Relaxed structures: Ti2ZnSn

In Ti2ZnSn, one Sn atom in 8 was replaced by Al, Sb or Pb. All runs used one cell of 32 atoms, in which the atoms and the lattice relaxed.

Ti2ZnSn (P4/mmm), relaxed in r2SCAN (our DFT code):
{"group": "P4/mmm", "cell": {"a": 4.053, "c": 4.151}, "sites": [["Sn", "1c", 0.5, 0.5, 0], ["Ti", "2e", 0, 0.5, 0.5], ["Zn", "1a", 0, 0, 0]]}

Ti2ZnSn (P4/mmm), relaxed in PBEsol (our DFT code):
{"group": "P4/mmm", "cell": {"a": 4.019, "c": 4.115}, "sites": [["Sn", "1c", 0.5, 0.5, 0], ["Ti", "2e", 0, 0.5, 0.5], ["Zn", "1a", 0, 0, 0]]}

Ti2ZnSn (P4/mmm), relaxed in SOGGA11 (VASP):
{"group": "P4/mmm", "cell": {"a": 4.146, "c": 4.231}, "sites": [["Sn", "1c", 0.5, 0.5, 0], ["Ti", "2e", 0, 0.5, 0.5], ["Zn", "1a", 0, 0, 0]]}

Ti2ZnSn (P4/mmm), relaxed in r2SCAN+SOC (our DFT code):
{"group": "P4/mmm", "cell": {"a": 4.051, "c": 4.153}, "sites": [["Sn", "1c", 0.5, 0.5, 0], ["Ti", "2e", 0, 0.5, 0.5], ["Zn", "1a", 0, 0, 0]]}

Ti2ZnSn (P4/mmm), relaxed in HSE06 (our DFT code):
{"group": "P4/mmm", "cell": {"a": 4.042, "c": 4.181}, "sites": [["Sn", "1c", 0.5, 0.5, 0], ["Ti", "2e", 0, 0.5, 0.5], ["Zn", "1a", 0, 0, 0]]}

Al substituting for Sn in Ti2ZnSn (P4/mmm), 1 in 8, relaxed in r2SCAN (our DFT code):
{"group": "I4/mmm", "cell": {"a": 11.426, "c": 8.27}, "sites": [["Al", "2a", 0, 0, 0], ["Sn", "2b", 0, 0, 0.5], ["Sn", "4c", 0, 0.5, 0], ["Sn", "8h", 0.2476, 0.2476, 0.5], ["Ti", "16k", 0.1251, 0.3749, 0.25], ["Ti", "16m", 0.1232, 0.1232, 0.242], ["Zn", "8i", 0, 0.245, 0], ["Zn", "8j", 0, 0.2483, 0.5]]}

Al substituting for Sn in Ti2ZnSn (P4/mmm), 1 in 8, relaxed in PBEsol (our DFT code):
{"group": "I4/mmm", "cell": {"a": 11.335, "c": 8.196}, "sites": [["Al", "2a", 0, 0, 0], ["Sn", "2b", 0, 0, 0.5], ["Sn", "4c", 0, 0.5, 0], ["Sn", "8h", 0.2476, 0.2476, 0.5], ["Ti", "16k", 0.1252, 0.3748, 0.25], ["Ti", "16m", 0.1233, 0.1233, 0.2422], ["Zn", "8i", 0, 0.2453, 0], ["Zn", "8j", 0, 0.2484, 0.5]]}

Al substituting for Sn in Ti2ZnSn (P4/mmm), 1 in 8, relaxed in SOGGA11 (VASP):
{"group": "I4/mmm", "cell": {"a": 11.695, "c": 8.423}, "sites": [["Al", "2a", 0, 0, 0], ["Sn", "2b", 0, 0, 0.5], ["Sn", "4c", 0, 0.5, 0], ["Sn", "8h", 0.2478, 0.2478, 0.5], ["Ti", "16k", 0.1252, 0.3748, 0.25], ["Ti", "16m", 0.123, 0.123, 0.2422], ["Zn", "8i", 0, 0.2446, 0], ["Zn", "8j", 0, 0.248, 0.5]]}

Al substituting for Sn in Ti2ZnSn (P4/mmm), 1 in 8, relaxed in r2SCAN+SOC (our DFT code):
{"group": "I4/mmm", "cell": {"a": 11.423, "c": 8.269}, "sites": [["Al", "2a", 0, 0, 0], ["Sn", "2b", 0, 0, 0.5], ["Sn", "4c", 0, 0.5, 0], ["Sn", "8h", 0.2477, 0.2477, 0.5], ["Ti", "16k", 0.1251, 0.3749, 0.25], ["Ti", "16m", 0.1232, 0.1232, 0.242], ["Zn", "8i", 0, 0.2449, 0], ["Zn", "8j", 0, 0.2482, 0.5]]}

Al substituting for Sn in Ti2ZnSn (P4/mmm), 1 in 8, relaxed in HSE06 (our DFT code):
{"group": "I4/mmm", "cell": {"a": 11.407, "c": 8.319}, "sites": [["Al", "2a", 0, 0, 0], ["Sn", "2b", 0, 0, 0.5], ["Sn", "4c", 0, 0.5, 0], ["Sn", "8h", 0.2478, 0.2478, 0.5], ["Ti", "16k", 0.125, 0.375, 0.25], ["Ti", "16m", 0.1232, 0.1232, 0.2416], ["Zn", "8i", 0, 0.2455, 0], ["Zn", "8j", 0, 0.2481, 0.5]]}

Sb substituting for Sn in Ti2ZnSn (P4/mmm), 1 in 8, relaxed in r2SCAN (our DFT code):
{"group": "I4/mmm", "cell": {"a": 11.468, "c": 8.294}, "sites": [["Sb", "2a", 0, 0, 0], ["Sn", "2b", 0, 0, 0.5], ["Sn", "4c", 0, 0.5, 0], ["Sn", "8h", 0.2497, 0.2497, 0.5], ["Ti", "16k", 0.1252, 0.3748, 0.25], ["Ti", "16m", 0.1248, 0.1248, 0.2491], ["Zn", "8i", 0, 0.253, 0], ["Zn", "8j", 0, 0.2498, 0.5]]}

Sb substituting for Sn in Ti2ZnSn (P4/mmm), 1 in 8, relaxed in PBEsol (our DFT code):
{"group": "I4/mmm", "cell": {"a": 11.369, "c": 8.227}, "sites": [["Sb", "2a", 0, 0, 0], ["Sn", "2b", 0, 0, 0.5], ["Sn", "4c", 0, 0.5, 0], ["Sn", "8h", 0.2496, 0.2496, 0.5], ["Ti", "16k", 0.1252, 0.3748, 0.25], ["Ti", "16m", 0.1247, 0.1247, 0.2488], ["Zn", "8i", 0, 0.2528, 0], ["Zn", "8j", 0, 0.2497, 0.5]]}

Sb substituting for Sn in Ti2ZnSn (P4/mmm), 1 in 8, relaxed in SOGGA11 (VASP):
{"group": "I4/mmm", "cell": {"a": 11.733, "c": 8.456}, "sites": [["Sb", "2a", 0, 0, 0], ["Sn", "2b", 0, 0, 0.5], ["Sn", "4c", 0, 0.5, 0], ["Sn", "8h", 0.2495, 0.2495, 0.5], ["Ti", "16k", 0.1253, 0.3747, 0.25], ["Ti", "16m", 0.1248, 0.1248, 0.2485], ["Zn", "8i", 0, 0.2538, 0], ["Zn", "8j", 0, 0.2496, 0.5]]}

Sb substituting for Sn in Ti2ZnSn (P4/mmm), 1 in 8, relaxed in r2SCAN+SOC (our DFT code):
{"group": "I4/mmm", "cell": {"a": 11.459, "c": 8.3}, "sites": [["Sb", "2a", 0, 0, 0], ["Sn", "2b", 0, 0, 0.5], ["Sn", "4c", 0, 0.5, 0], ["Sn", "8h", 0.2497, 0.2497, 0.5], ["Ti", "16k", 0.1253, 0.3747, 0.25], ["Ti", "16m", 0.1248, 0.1248, 0.2491], ["Zn", "8i", 0, 0.253, 0], ["Zn", "8j", 0, 0.2498, 0.5]]}

Sb substituting for Sn in Ti2ZnSn (P4/mmm), 1 in 8, relaxed in HSE06 (our DFT code):
{"group": "I4/mmm", "cell": {"a": 11.443, "c": 8.342}, "sites": [["Sb", "2a", 0, 0, 0], ["Sn", "2b", 0, 0, 0.5], ["Sn", "4c", 0, 0.5, 0], ["Sn", "8h", 0.2497, 0.2497, 0.5], ["Ti", "16k", 0.1253, 0.3747, 0.25], ["Ti", "16m", 0.1249, 0.1249, 0.249], ["Zn", "8i", 0, 0.2527, 0], ["Zn", "8j", 0, 0.2499, 0.5]]}

Pb substituting for Sn in Ti2ZnSn (P4/mmm), 1 in 8, relaxed in r2SCAN (our DFT code):
{"group": "I4/mmm", "cell": {"a": 11.482, "c": 8.315}, "sites": [["Pb", "2a", 0, 0, 0], ["Sn", "2b", 0, 0, 0.5], ["Sn", "4c", 0, 0.5, 0], ["Sn", "8h", 0.2486, 0.2486, 0], ["Ti", "16k", 0.125, 0.375, 0.25], ["Ti", "16m", 0.1258, 0.1258, 0.2541], ["Zn", "8i", 0, 0.2521, 0], ["Zn", "8j", 0, 0.2509, 0.5]]}

Pb substituting for Sn in Ti2ZnSn (P4/mmm), 1 in 8, relaxed in PBEsol (our DFT code):
{"group": "I4/mmm", "cell": {"a": 11.389, "c": 8.24}, "sites": [["Pb", "2a", 0, 0, 0], ["Sn", "2b", 0, 0, 0.5], ["Sn", "4c", 0, 0.5, 0], ["Sn", "8h", 0.2487, 0.2487, 0], ["Ti", "16k", 0.1249, 0.3751, 0.25], ["Ti", "16m", 0.1258, 0.1258, 0.2538], ["Zn", "8i", 0, 0.252, 0], ["Zn", "8j", 0, 0.2509, 0.5]]}

Pb substituting for Sn in Ti2ZnSn (P4/mmm), 1 in 8, relaxed in SOGGA11 (VASP):
{"group": "I4/mmm", "cell": {"a": 11.743, "c": 8.47}, "sites": [["Pb", "2a", 0, 0, 0], ["Sn", "2b", 0, 0, 0.5], ["Sn", "4c", 0, 0.5, 0], ["Sn", "8h", 0.2492, 0.2492, 0], ["Ti", "16k", 0.125, 0.375, 0.25], ["Ti", "16m", 0.1256, 0.1256, 0.2523], ["Zn", "8i", 0, 0.2521, 0], ["Zn", "8j", 0, 0.2506, 0.5]]}

Pb substituting for Sn in Ti2ZnSn (P4/mmm), 1 in 8, relaxed in r2SCAN+SOC (our DFT code):
{"group": "I4/mmm", "cell": {"a": 11.474, "c": 8.316}, "sites": [["Pb", "2a", 0, 0, 0], ["Sn", "2b", 0, 0, 0.5], ["Sn", "4c", 0, 0.5, 0], ["Sn", "8h", 0.2488, 0.2488, 0], ["Ti", "16k", 0.125, 0.375, 0.25], ["Ti", "16m", 0.1257, 0.1257, 0.2536], ["Zn", "8i", 0, 0.2522, 0], ["Zn", "8j", 0, 0.2508, 0.5]]}

Pb substituting for Sn in Ti2ZnSn (P4/mmm), 1 in 8, relaxed in HSE06 (our DFT code):
{"group": "I4/mmm", "cell": {"a": 11.452, "c": 8.373}, "sites": [["Pb", "2a", 0, 0, 0], ["Sn", "2b", 0, 0, 0.5], ["Sn", "4c", 0, 0.5, 0], ["Sn", "8h", 0.2485, 0.2485, 0], ["Ti", "16k", 0.1251, 0.3749, 0.25], ["Ti", "16m", 0.1258, 0.1258, 0.2549], ["Zn", "8i", 0, 0.2518, 0], ["Zn", "8j", 0, 0.2511, 0.5]]}
